Relaxed structures: Y3PtPd2Sn3

One point defect at a time was put into Y3PtPd2Sn3: Pd-on-Y antisite; Pt-on-Pd antisite. The perfect cell has 27 atoms. Its lattice was held, and the atoms relaxed.

Y3PtPd2Sn3 (P31m), relaxed in r2SCAN:
{"group": "P31m", "cell": {"a": 7.501, "c": 4.012}, "sites": [["Pd", "2b", "1/3", "2/3", 0.4996], ["Pt", "1a", 0, 0, 0.0004], ["Sn", "3c", 0, 0.259, 0.5003], ["Y", "3c", 0, 0.5969, 0.9999]]}

Y3PtPd2Sn3 (P31m), relaxed in PBEsol:
{"group": "P31m", "cell": {"a": 7.438, "c": 3.971}, "sites": [["Pd", "2b", "1/3", "2/3", 0.5004], ["Pt", "1a", 0, 0, 0.9997], ["Sn", "3c", 0, 0.7402, 0.4997], ["Y", "3c", 0, 0.4039, 0.0001]]}

A neutral Pd-on-Y antisite in Y3PtPd2Sn3 (P31m), 27-atom cell, relaxed in r2SCAN:
27
Lattice="7.5005 0 4.0122 -3.7503 6.4956 4.0122 -3.7503 -6.4956 4.0122" pbc="T T T"
Sn -1.025 1.776 1.88
Sn -0.97 -1.679 2.004
Sn 1.939 0 2.004
Y -2.251 -3.873 4.001
Y 1.516 -2.625 4
Y -3.013 -0.037 4.017
Pt 0.007 -0.012 4.012
Y 4.48 0.013 4.001
Y 1.539 2.591 4.017
Y -2.229 3.86 3.992
Pd 0.004 -4.342 6.009
Pd 3.759 -2.175 6.009
Sn -5.565 -0.092 5.966
Sn -0.966 1.674 5.993
Pd -3.75 2.147 5.988
Pd 0.016 4.322 5.988
Sn 2.862 4.773 5.966
Sn 2.721 -4.713 6.123
Pd -3.686 -2.182 6.061
Sn -0.904 -1.733 6.056
Sn 1.953 -0.084 6.056
Pd 3.733 2.101 6.061
Y -3.019 0.018 8.028
Pt -0.032 0.055 8.008
Y 1.494 2.624 8.028
Pd 1.392 -2.411 8.171
Pt -0.003 0.005 12.016

A neutral Pd-on-Y antisite in Y3PtPd2Sn3 (P31m), 27-atom cell, relaxed in PBEsol:
27
Lattice="7.4381 0 3.9708 -3.719 6.4416 3.9708 -3.719 -6.4416 3.9708" pbc="T T T"
Sn -1.021 1.769 1.838
Sn -0.961 -1.67 1.983
Sn 1.927 -0.003 1.983
Y -2.203 3.816 3.944
Y -2.221 -3.836 3.961
Y 1.507 -2.611 3.972
Y -2.988 -0.033 3.977
Pt 0.008 -0.014 3.974
Y 4.433 0.005 3.961
Y 1.523 2.571 3.977
Sn -5.509 -0.087 5.898
Sn -0.963 1.668 5.937
Pd -3.719 2.132 5.929
Pd 0.013 4.287 5.929
Sn 2.83 4.727 5.898
Pd -0.002 -4.304 5.964
Pd -3.663 -2.161 5.985
Pd 3.728 -2.151 5.964
Sn -0.902 -1.718 6.007
Sn 1.939 -0.078 6.007
Pd 3.703 2.092 5.985
Sn 2.69 -4.66 6.088
Y -3.005 0.023 7.948
Pt -0.032 0.055 7.937
Y 1.482 2.614 7.948
Pd 1.401 -2.427 8.019
Pt 0.005 -0.008 11.89

A neutral Pt-on-Pd antisite in Y3PtPd2Sn3 (P31m), 27-atom cell, relaxed in r2SCAN:
{"group": "R3", "cell": {"a": 12.991, "c": 12.037}, "sites": [["Pd", "3a", 0, 0, 0.5006], ["Pd", "3a", 0, 0, 0.8323], ["Pd", "9b", 0.0001, 0.6663, 0.1665], ["Pt", "3a", 0, 0, 0.1666], ["Pt", "9b", 0, 0.334, 0.6668], ["Sn", "9b", 0.1723, 0.4179, 0.8334], ["Sn", "9b", 0.1727, 0.4197, 0.167], ["Sn", "9b", 0.1728, 0.4194, 0.4998], ["Y", "9b", 0.0642, 0.8666, 0.0014], ["Y", "9b", 0.0644, 0.8666, 0.332], ["Y", "9b", 0.0647, 0.8655, 0.6664]]}

A neutral Pt-on-Pd antisite in Y3PtPd2Sn3 (P31m), 27-atom cell, relaxed in PBEsol:
{"group": "R3", "cell": {"a": 12.883, "c": 11.912}, "sites": [["Pd", "3a", 0, 0, 0.1659], ["Pd", "3a", 0, 0, 0.8337], ["Pd", "9b", 0.0002, 0.6663, 0.4999], ["Pt", "3a", 0, 0, 0.5], ["Pt", "9b", 0, 0.3338, 0.0001], ["Sn", "9b", 0.1726, 0.4179, 0.1668], ["Sn", "9b", 0.1733, 0.42, 0.5003], ["Sn", "9b", 0.1733, 0.4197, 0.8332], ["Y", "9b", 0.0637, 0.8663, 0.3347], ["Y", "9b", 0.0639, 0.8663, 0.6654], ["Y", "9b", 0.0641, 0.8653, 0.9997]]}
